Ru4PdSi5 (P4/mmm)

The starting structure is that of RuSi (Pm-3m), with 1/5 of the Ru replaced by Pd in one ordered arrangement.

The geometry is from r2SCAN (our DFT code, 500 eV cutoff) under symmetry constraints. Values from PBEsol (our DFT code) and the machine-learned potential PET-OMat-S follow a separate relaxation.

Computing times, on virtual CPUs of a shared AMD EPYC server
Method | k-points | One run
r2SCAN (our DFT code) | 10×10×2 | 38 s on 1 CPU
r2SCAN (VASP) | 10×10×2 | not given
PBEsol (our DFT code) | 10×10×2 | 25 s on 1 CPU
r2SCAN+SOC (our DFT code) | 10×10×2 | 81 s on 1 CPU
rMS-RPBEl (VASP) | 10×10×2 | not given
HSE06 (our DFT code) | 10×10×2 | 49 s on 4 CPUs
HISS (our DFT code) | 10×10×2 | 74 s on 4 CPUs
PET-OMat-S | n/a | under 1 s on 1 CPU
One run is the wall time to compute the 10-atom cell from scratch, at fixed geometry with those k-points, plus any analysis of its bands, orbitals and charges, which differs between methods.

The density of states is a broadened average over interpolated bands, and can be 20% or more from the value at the Fermi level itself.

Formation energy (eV/atom): r2SCAN gives −0.535, PBEsol gives −0.625, PET-OMat-S gives −0.515
Volume per atom (Å³): r2SCAN gives 12.68, PBEsol gives 12.60, PET-OMat-S gives 12.98
Bulk modulus (GPa): PBEsol gives 251, PET-OMat-S gives 221
Density of states at E_F (states/eV per atom): r2SCAN gives 0.18, PBEsol gives 0.21
Shear modulus (GPa): PBEsol gives 99, PET-OMat-S gives 74
Debye temperature from elasticity (K): PBEsol gives 487, PET-OMat-S gives 426
Highest phonon at Γ (cm⁻¹): PBEsol gives 469, PET-OMat-S gives 466

It has no band gap in r2SCAN. It has none in HSE06 or HISS either.

At 0 K, PBEsol finds no imaginary vibration at the zone centre.

The crystal is tetragonal (P4/mmm). Its primitive cell in JSON:
{"lattice_angstrom": [[2.9181, 0.0, 0.0], [0.0, 2.9181, 0.0], [0.0, 0.0, 14.8924]], "species": ["Si", "Si", "Si", "Si", "Si", "Ru", "Ru", "Ru", "Ru", "Pd"], "fractional": [[0.5, 0.5, 0.0], [0.5, 0.5, 0.1954], [0.5, 0.5, 0.3912], [0.5, 0.5, 0.6088], [0.5, 0.5, 0.8046], [0.0, 0.0, 0.9022], [0.0, 0.0, 0.0978], [0.0, 0.0, 0.2939], [0.0, 0.0, 0.7061], [0.0, 0.0, 0.5]]}